Relaxed structures: La3Ni4Si2

Films of La3Ni4Si2 were cut with (010) or (110) faces. Each has the bulk's composition, and bare surfaces. Indices refer to the conventional cell of the ordered crystal (C2/m). The in-plane lattice was held at the bulk's, and all atoms relaxed.

The (110) surface of La3Ni4Si2 (C2/m), 14.9 Å film, relaxed in r2SCAN:
36
Lattice="8.338 -0.02 0 -2.129 5.6207 0 0 0 27.0046" pbc="T T F"
Si 4.375 4.567 6.537
La 3.628 0.258 6.624
Ni -1.736 4.651 6.946
Ni 3.01 3.04 7.462
La -0.109 1.51 7.722
Ni 3.296 5.436 8.481
Ni -0.354 4.54 8.779
Si 1.785 3.818 9.144
La 5.297 3.416 9.223
Si 6.49 0.724 10.285
La 3.018 1.078 10.279
Ni 0.406 0.085 10.507
Ni 2.919 4.644 10.976
La -0.014 2.988 11.619
Ni 5.401 1.311 12.23
Ni 1.718 0.245 12.658
Si 1.876 5.209 12.929
La 5.249 4.935 12.981
La 3.072 2.455 14.023
Si 6.444 2.181 14.075
Ni 0.393 1.544 14.346
Ni 5.048 0.458 14.774
La -0.004 4.422 15.385
Ni 5.401 2.746 16.029
Ni 1.706 1.705 16.498
La 7.431 0.691 16.725
Si 3.96 1.045 16.72
La 3.023 3.974 17.781
Si 6.536 3.572 17.861
Ni 0.336 2.87 18.226
Ni 5.025 1.954 18.523
La 2.22 0.279 19.283
Ni 5.31 4.35 19.543
Ni 1.719 2.76 20.059
La 6.822 1.511 20.381
Si 3.946 2.823 20.468

The (110) surface of La3Ni4Si2 (C2/m), 14.9 Å film, relaxed in PBEsol:
36
Lattice="8.2768 0 0 -2.1002 5.517 0 0 0 27.0046" pbc="T T F"
Si 4.312 4.473 6.599
La 3.492 0.158 6.705
Ni 6.532 4.511 7.007
Ni 2.926 2.943 7.473
La -0.112 1.488 7.807
Ni 3.274 5.352 8.519
Ni -0.346 4.464 8.838
Si 1.778 3.728 9.199
La 5.262 3.366 9.268
Si 6.452 0.732 10.315
La 3.034 1.084 10.322
Ni 0.413 0.089 10.547
Ni 2.932 4.53 11.008
La -0.008 2.935 11.642
Ni 5.35 1.335 12.23
Ni 1.71 0.244 12.667
Si 1.87 5.117 12.935
La 5.208 4.843 12.984
La 3.068 2.437 14.021
Si 6.406 2.163 14.07
Ni 0.391 1.518 14.337
Ni 5.027 0.428 14.775
La 0.008 4.345 15.363
Ni 5.344 2.75 15.996
Ni 1.687 1.673 16.457
La 7.343 0.679 16.682
Si 3.925 1.03 16.689
La 3.015 3.914 17.737
Si 6.499 3.552 17.805
Ni 0.346 2.816 18.167
Ni 5.003 1.928 18.485
La 2.212 0.275 19.198
Ni 5.351 4.337 19.532
Ni 1.745 2.769 19.998
La 6.885 1.605 20.3
Si 3.964 2.807 20.406
